Crystal record: AsSbOS2 (P4/nmm)

This crystal was modelled from BiSbOS2 (P4/nmm) by replacing Bi by As.

The geometry is from r2SCAN+D3(BJ) (our DFT code, 500 eV cutoff) under symmetry constraints. Values from the hybrid HSE06+D3(BJ) (our DFT code) and rVV10 (our DFT code) follow a separate relaxation.

Computing times, on virtual CPUs of a shared AMD EPYC server
Method | k-points | One run
r2SCAN+D3(BJ) (our DFT code) | 9×9×3 | 38 s on 1 CPU
rVV10 (our DFT code) | 9×9×3 | 32 s on 1 CPU
rMS-RPBEl (VASP) | 9×9×3 | not given
r2SCAN+rVV10 (VASP) | 9×9×3 | not given
HSE06+D3(BJ) (our DFT code) | 9×9×3 | 40 s on 6 CPUs
One run is the wall time to compute the 10-atom cell from scratch, at fixed geometry with those k-points, plus any analysis of its bands, orbitals and charges, which differs between methods.

A machine-learned potential finds that this structure, once disturbed, distorts and gains at least 115 meV per atom. The formation energy's elemental references include the S8 molecule. HSE06+D3(BJ) (our DFT code): In tests on layered crystals, this functional made a layer's own lattice about 1% too small, and put the layers about 3% too close. HSE06+D3(BJ) tends to make a metal's bands too wide and its moments too large, so a GGA is often nearer to measurement. The density of states is a broadened average over interpolated bands, and can be 20% or more from the value at the Fermi level itself.

The crystal is tetragonal (P4/nmm). Its primitive cell in extended XYZ format, in Å:
10
Lattice="-3.7232 0 0 0 -3.7232 0 0 0 13.446" pbc="T T T"
O 0 0 0
O -1.862 -1.862 0
S -1.862 0 5.158
S 0 -1.862 8.288
S -1.862 0 11.042
S 0 -1.862 2.404
Sb -1.862 0 8.638
Sb 0 -1.862 4.808
As -1.862 0 1.086
As 0 -1.862 12.36

At 0 K, r2SCAN+D3(BJ) finds it unstable, with imaginary vibration at the zone centre (down to 246i cm⁻¹).

Formation energy (eV/atom): r2SCAN+D3(BJ) gives −0.371, HSE06+D3(BJ) gives −0.352, rVV10 gives −0.463
Volume per atom (Å³): r2SCAN+D3(BJ) gives 18.64, HSE06+D3(BJ) gives 17.83, rVV10 gives 19.80
Density of states at E_F (states/eV per atom): r2SCAN+D3(BJ) gives 0.04, HSE06+D3(BJ) gives 0.03, rVV10 gives 0.04
Highest phonon at Γ (cm⁻¹): r2SCAN+D3(BJ) gives 491, HSE06+D3(BJ) gives 524, rVV10 gives 447

It has no band gap in r2SCAN+D3(BJ). It has none in HSE06+D3(BJ) either.